Tetragonal AgCuTlInSe4 from first principles

This crystal was built from AgCuIn2Se4 (I-42m) by replacing 50% of the In by Tl in an ordered pattern.

How was it computed?
We optimised the atoms and lattice with plane-wave r2SCAN in our DFT code, keeping the symmetry. For comparison we relaxed it with PBEsol (our DFT code), the machine-learned potential PET-OMat-S and WC (GPAW).

Computing times, on virtual CPUs of a shared AMD EPYC server
Method | k-points | One run
r2SCAN (our DFT code) | 9×9×9 | 4.8 min on 2 CPUs
PBEsol (our DFT code) | 9×9×9 | 2.9 min on 1 CPU
WC (GPAW) | 9×9×9 | not given
TPSS (VASP) | 9×9×9 | not given
TASK (VASP) | 9×9×9 | not given
PET-OMat-S | n/a | under 1 s on 1 CPU
One run is the wall time to compute the 8-atom cell from scratch, at fixed geometry with those k-points, plus any analysis of its bands, orbitals and charges, which differs between methods.

Where are the atoms?
The crystal is tetragonal (I-4). Its primitive cell in extended XYZ format, in Å:
8
Lattice="-3.0154 3.0154 5.8985 3.0154 -3.0154 5.8985 3.0154 3.0154 -5.8985" pbc="T T T"
Cu 0 0 5.898
Se 4.382 1.566 -1.347
Se 1.566 1.649 1.347
Se -1.367 1.45 4.552
Se 1.45 1.367 7.245
Ag 0 0 0
Tl 3.015 0 2.949
In 0 3.015 2.949

Tl has 4 Se at 2.72 Å; In has 4 Se at 2.62 Å; Cu has 4 Se at 2.40 Å.

What does the calculation predict?
Property | r2SCAN | PBEsol | PET-OMat-S | WC
Formation energy (eV/atom) | −0.408 | −0.280 | −0.323 | n/a
Volume per atom (Å³) | 26.82 | 26.16 | 27.71 | 26.20
Bulk modulus (GPa) | n/a | 55 | 46 | n/a
Shear modulus (GPa) | n/a | 17 | 16 | n/a
Debye temperature from elasticity (K) | n/a | 181 | 182 | n/a

It has no band gap in r2SCAN. The hybrid B1WC in the program VASP has no result, as it failed a test of convergence.

What is known of its stability?
At 0 K, r2SCAN finds no imaginary vibration at the zone centre.